Relaxed structures: LaYO2

The outermost plane of La on both faces of a (11-20) film of LaYO2 was replaced by Sc, Nd or Lu. The film has 28 atoms in its cell. They relaxed, at the in-plane lattice that an earlier step gave it.

A (11-20) film of LaYO2, about 13 Å thick (on the ordered crystal's own axes), relaxed in PBEsol:
28
Lattice="6.8098 0.0043 0 -2.1438 6.2546 0 0 0 24.4602" pbc="T T F"
Y 3.405 0.002 6.61
La -1.072 3.127 6.632
O 5.326 0.873 6.658
O -0.66 5.386 6.658
La 0 0 8.335
O 0.282 2.474 8.374
O 4.384 3.785 8.374
Y 2.333 3.129 8.492
Y 3.405 0.002 10.298
O 5.448 0.71 10.318
La -1.072 3.127 10.347
O -0.782 5.549 10.318
La 0 0 12.23
O 0.29 2.436 12.23
Y 2.333 3.129 12.23
O 4.375 3.823 12.23
O 5.448 0.71 14.142
La -1.072 3.127 14.113
O -0.782 5.549 14.142
Y 3.405 0.002 14.162
Y 2.333 3.129 15.968
La 0 0 16.126
O 0.282 2.474 16.086
O 4.384 3.785 16.086
O 5.326 0.873 17.802
La -1.072 3.127 17.828
O -0.66 5.386 17.802
Y 3.405 0.002 17.85

A (11-20) film of LaYO2, about 13 Å thick (on the ordered crystal's own axes), with Sc for the outermost La, relaxed in PBEsol:
28
Lattice="6.8098 0.0043 0 -2.1438 6.2546 0 0 0 24.2561" pbc="T T F"
Y 3.405 0.002 6.528
O 5.211 1.186 6.603
O -0.545 5.073 6.603
Sc -1.072 3.127 6.954
La 0 0 8.179
O 0.26 2.507 8.287
O 4.406 3.752 8.287
Y 2.333 3.129 8.374
Y 3.405 0.002 10.166
O 5.468 0.698 10.175
O -0.802 5.561 10.175
La -1.072 3.127 10.281
La 0 0 12.128
O 0.29 2.424 12.128
Y 2.333 3.129 12.128
O 4.376 3.835 12.128
La -1.072 3.127 13.975
Y 3.405 0.002 14.09
O 5.468 0.698 14.081
O -0.802 5.561 14.081
Y 2.333 3.129 15.882
O 0.26 2.507 15.969
O 4.406 3.752 15.969
La 0 0 16.077
Sc -1.072 3.127 17.302
Y 3.405 0.002 17.728
O 5.211 1.186 17.653
O -0.545 5.073 17.653

A (11-20) film of LaYO2, about 13 Å thick (on the ordered crystal's own axes), with Lu for the outermost La, relaxed in PBEsol:
28
Lattice="6.8098 0.0043 0 -2.1438 6.2546 0 0 0 24.2561" pbc="T T F"
Y 3.405 0.002 6.494
O 5.269 1.05 6.553
O -0.603 5.209 6.553
Lu -1.072 3.127 6.826
La 0 0 8.176
O 0.27 2.499 8.285
O 4.395 3.76 8.285
Y 2.333 3.129 8.383
Y 3.405 0.002 10.169
O 5.461 0.704 10.186
O -0.795 5.555 10.186
La -1.072 3.127 10.277
La 0 0 12.128
O 0.291 2.427 12.128
Y 2.333 3.129 12.128
O 4.375 3.832 12.128
La -1.072 3.127 13.979
Y 3.405 0.002 14.088
O 5.461 0.704 14.07
O -0.795 5.555 14.07
Y 2.333 3.129 15.873
O 0.27 2.499 15.971
O 4.395 3.76 15.971
La 0 0 16.08
Lu -1.072 3.127 17.43
O 5.269 1.05 17.703
O -0.603 5.209 17.703
Y 3.405 0.002 17.762
